Monoclinic HfZrCoSi2 from first principles

The starting structure is a calculated one from the Open Quantum Materials Database.

The geometry is from r2SCAN (VASP, 450 eV cutoff) under symmetry constraints. Single-point runs followed with LDA (VASP). Values from PBEsol (GPAW) and the machine-learned potential MACE-MPA-0 follow a separate relaxation.

Computing times, on virtual CPUs of a shared AMD EPYC server
Method | k-points | One run
r2SCAN (VASP) | 8×8×4 | not given
r2SCAN (GPAW) | 8×8×4 | 4.5 min on 8 CPUs
PBEsol (GPAW) | 8×8×4 | 2 min on 8 CPUs
LDA (VASP) | 8×8×4 | not given
mBEEF (VASP) | 8×8×4 | not given
TPSS (VASP) | 8×8×4 | not given
MACE-MPA-0 | n/a | under 1 s on 1 CPU
One run is the wall time to compute the 10-atom cell from scratch, at fixed geometry with those k-points, plus any analysis of its bands, orbitals and charges, which differs between methods.

The properties listed below are for a state with no moment on Co. The density of states is a broadened average over interpolated bands, and can be 20% or more from the value at the Fermi level itself.

Monoclinic, C2/m (No. 12), with a = 9.842 Å, b = 3.853 Å, c = 9.369 Å, β = 118.5°
Si 4i (0.643, 0, 0.070), 4i (0.511, 0, 0.375)
Co 4i (0.276, 0, 0.123)
Zr 4i (0.189, 0, 0.601)
Hf 4i (0.000, 0, 0.173)

At 0 K, MACE-MPA-0 finds no imaginary vibration in a supercell of 40 atoms.

Property | r2SCAN | PBEsol | MACE-MPA-0 | LDA
Formation energy (eV/atom) | −0.882 | −0.957 | −0.889 | n/a
Volume per atom (Å³) | 15.61 | 15.45 | 15.71 | n/a
Bulk modulus (GPa) | n/a | n/a | 156 | n/a
Density of states within 0.4 eV of E_F (states/eV per atom) | 0.57 | 0.62 | n/a | 0.62

It has no band gap in r2SCAN.